Relaxed structures: CaBGeN

In CaBGeN, every N atom was replaced by C, O or P. Each began in the structure of CaBGeN, and the atoms and the lattice relaxed within its symmetry.

CaBGeN (P4/nmm), unstable to distortion according to a learned potential, relaxed in PBEsol (VASP):
{"group": "P4/nmm", "origin": 2, "cell": {"a": 3.746, "c": 7.88}, "sites": [["B", "2c", 0.25, 0.25, 0.3207], ["Ca", "2c", 0.25, 0.25, 0.8517], ["Ge", "2b", 0.25, 0.75, 0.5], ["N", "2c", 0.25, 0.25, 0.1449]]}
